Relaxed structures: Mo3ReS8

The amount of Cl in Mo3ReS8 was varied, by putting it in place of one S atom (site 4 of 4) in cells of 24 and 12 atoms. In each cell the atoms and the lattice relaxed.

Cl substituting for S (site 4 of 4) in Mo3ReS8 (Pmm2), 6.25% Cl, relaxed in PBE+D3(BJ) (VASP):
24
Lattice="-6.2587 0 0 3.1293 0.0017 5.4412 0 12.106 0.0038" pbc="T T T"
S -4.725 4.531 0.901
S -1.534 4.531 0.901
S -4.726 7.576 0.902
S -1.532 7.576 0.902
Mo -4.686 12.094 0.911
Mo -1.573 12.094 0.911
S -3.129 1.565 1.822
Cl 0 1.706 1.807
Re -3.129 6.056 1.829
S -3.129 10.515 1.801
S 0 10.536 1.82
Re 0 6.053 1.984
S 0 4.366 3.646
S -3.129 4.475 3.613
S -3.129 7.63 3.613
S 0 7.745 3.642
Mo -3.129 12.087 3.631
Mo 0 12.09 3.642
Mo -1.499 6.056 4.445
Mo 1.499 6.056 4.445
S -1.57 1.563 4.535
S 1.57 1.563 4.535
S -1.55 10.519 4.555
S 1.55 10.519 4.555

Cl substituting for S (site 4 of 4) in Mo3ReS8 (Pmm2), 12.5% Cl, relaxed in PBE+D3(BJ) (VASP):
12
Lattice="-3.1327 0 0 0 -0.0083 -5.4232 0 -12.1979 -0.0189" pbc="T T T"
S -1.566 -7.613 -4.525
S -1.566 -4.559 -4.526
Mo -1.566 -0.068 -4.47
S 0 -1.648 -3.667
Cl 0 -10.447 -3.63
Re 0 -6.086 -3.528
Mo 0 -0.061 -1.876
S 0 -7.715 -1.798
S 0 -4.456 -1.807
Mo -1.566 -6.081 -0.994
S -1.566 -10.709 -0.928
S -1.566 -1.597 -0.885
